Relaxed structures: HfZr2Pd

In HfZr2Pd, every Pd atom was replaced by Ni, Rh or Au. Each began in the structure of HfZr2Pd, and the atoms and the lattice relaxed within its symmetry.

HfZr2Pd (P4/mmm), relaxed in BLYP (Quantum ESPRESSO):
{"group": "P4/mmm", "cell": {"a": 3.319, "c": 7.786}, "sites": [["Hf", "1a", 0, 0, 0], ["Pd", "1b", 0, 0, 0.5], ["Zr", "2h", 0.5, 0.5, 0.2696]]}

HfZr2Pd (P4/mmm), relaxed in HSE06 (our DFT code):
{"group": "P4/mmm", "cell": {"a": 3.262, "c": 7.719}, "sites": [["Hf", "1a", 0, 0, 0], ["Pd", "1b", 0, 0, 0.5], ["Zr", "2h", 0.5, 0.5, 0.273]]}

HfZr2Pd (P4/mmm), relaxed in HISS (our DFT code):
{"group": "P4/mmm", "cell": {"a": 3.262, "c": 7.756}, "sites": [["Hf", "1a", 0, 0, 0], ["Pd", "1b", 0, 0, 0.5], ["Zr", "2h", 0.5, 0.5, 0.2735]]}

HfZr2Ni (P4/mmm), relaxed in PBEsol (our DFT code):
{"group": "P4/mmm", "cell": {"a": 3.171, "c": 7.441}, "sites": [["Hf", "1a", 0, 0, 0], ["Ni", "1b", 0, 0, 0.5], ["Zr", "2h", 0.5, 0.5, 0.2846]]}

HfZr2Ni (P4/mmm), relaxed in HSE06 (our DFT code):
{"group": "P4/mmm", "cell": {"a": 3.191, "c": 7.608}, "sites": [["Hf", "1a", 0, 0, 0], ["Ni", "1b", 0, 0, 0.5], ["Zr", "2h", 0.5, 0.5, 0.2858]]}

HfZr2Ni (P4/mmm), relaxed in HISS (our DFT code):
{"group": "P4/mmm", "cell": {"a": 3.191, "c": 7.646}, "sites": [["Hf", "1a", 0, 0, 0], ["Ni", "1b", 0, 0, 0.5], ["Zr", "2h", 0.5, 0.5, 0.2868]]}

HfZr2Rh (P4/mmm), relaxed in PBEsol (our DFT code):
{"group": "P4/mmm", "cell": {"a": 3.273, "c": 7.233}, "sites": [["Hf", "1a", 0, 0, 0], ["Rh", "1b", 0, 0, 0.5], ["Zr", "2h", 0.5, 0.5, 0.2782]]}

HfZr2Rh (P4/mmm), relaxed in HSE06 (our DFT code):
{"group": "P4/mmm", "cell": {"a": 3.289, "c": 7.397}, "sites": [["Hf", "1a", 0, 0, 0], ["Rh", "1b", 0, 0, 0.5], ["Zr", "2h", 0.5, 0.5, 0.2807]]}

HfZr2Rh (P4/mmm), relaxed in HISS (our DFT code):
{"group": "P4/mmm", "cell": {"a": 3.281, "c": 7.455}, "sites": [["Hf", "1a", 0, 0, 0], ["Rh", "1b", 0, 0, 0.5], ["Zr", "2h", 0.5, 0.5, 0.2806]]}

HfZr2Au (P4/mmm), relaxed in PBEsol (our DFT code):
{"group": "P4/mmm", "cell": {"a": 3.176, "c": 8.159}, "sites": [["Au", "1b", 0, 0, 0.5], ["Hf", "1a", 0, 0, 0], ["Zr", "2h", 0.5, 0.5, 0.2634]]}

HfZr2Au (P4/mmm), relaxed in BEEF-vdW (VASP):
{"group": "P4/mmm", "cell": {"a": 3.223, "c": 8.322}, "sites": [["Au", "1b", 0, 0, 0.5], ["Hf", "1a", 0, 0, 0], ["Zr", "2h", 0.5, 0.5, 0.2606]]}

HfZr2Au (P4/mmm), relaxed in BLYP (Quantum ESPRESSO):
{"group": "P4/mmm", "cell": {"a": 3.273, "c": 8.338}, "sites": [["Au", "1b", 0, 0, 0.5], ["Hf", "1a", 0, 0, 0], ["Zr", "2h", 0.5, 0.5, 0.2603]]}

HfZr2Au (P4/mmm), relaxed in HSE06 (our DFT code):
{"group": "P4/mmm", "cell": {"a": 3.208, "c": 8.327}, "sites": [["Au", "1b", 0, 0, 0.5], ["Hf", "1a", 0, 0, 0], ["Zr", "2h", 0.5, 0.5, 0.265]]}

HfZr2Au (P4/mmm), relaxed in HISS (our DFT code):
{"group": "P4/mmm", "cell": {"a": 3.21, "c": 8.35}, "sites": [["Au", "1b", 0, 0, 0.5], ["Hf", "1a", 0, 0, 0], ["Zr", "2h", 0.5, 0.5, 0.2652]]}

HfZr2Au (P4/mmm), relaxed in LDA (SIESTA):
{"group": "P4/mmm", "cell": {"a": 3.157, "c": 8.014}, "sites": [["Au", "1b", 0, 0, 0.5], ["Hf", "1a", 0, 0, 0], ["Zr", "2h", 0.5, 0.5, 0.2618]]}

HfZr2Ni (P4/mmm), held on the lattice of HfZr2Pd, relaxed in r2SCAN (our DFT code):
{"group": "P4/mmm", "cell": {"a": 3.283, "c": 7.584}, "sites": [["Hf", "1a", 0, 0, 0], ["Ni", "1b", 0, 0, 0.5], ["Zr", "2h", 0.5, 0.5, 0.286]]}

HfZr2Ni (P4/mmm), held on the lattice of HfZr2Pd, relaxed in PBEsol (our DFT code):
{"group": "P4/mmm", "cell": {"a": 3.253, "c": 7.486}, "sites": [["Hf", "1a", 0, 0, 0], ["Ni", "1b", 0, 0, 0.5], ["Zr", "2h", 0.5, 0.5, 0.2852]]}

HfZr2Ni (P4/mmm), held on the lattice of HfZr2Pd, relaxed in HSE06 (our DFT code):
{"group": "P4/mmm", "cell": {"a": 3.262, "c": 7.718}, "sites": [["Hf", "1a", 0, 0, 0], ["Ni", "1b", 0, 0, 0.5], ["Zr", "2h", 0.5, 0.5, 0.2865]]}

HfZr2Ni (P4/mmm), held on the lattice of HfZr2Pd, relaxed in HISS (our DFT code):
{"group": "P4/mmm", "cell": {"a": 3.262, "c": 7.756}, "sites": [["Hf", "1a", 0, 0, 0], ["Ni", "1b", 0, 0, 0.5], ["Zr", "2h", 0.5, 0.5, 0.2875]]}
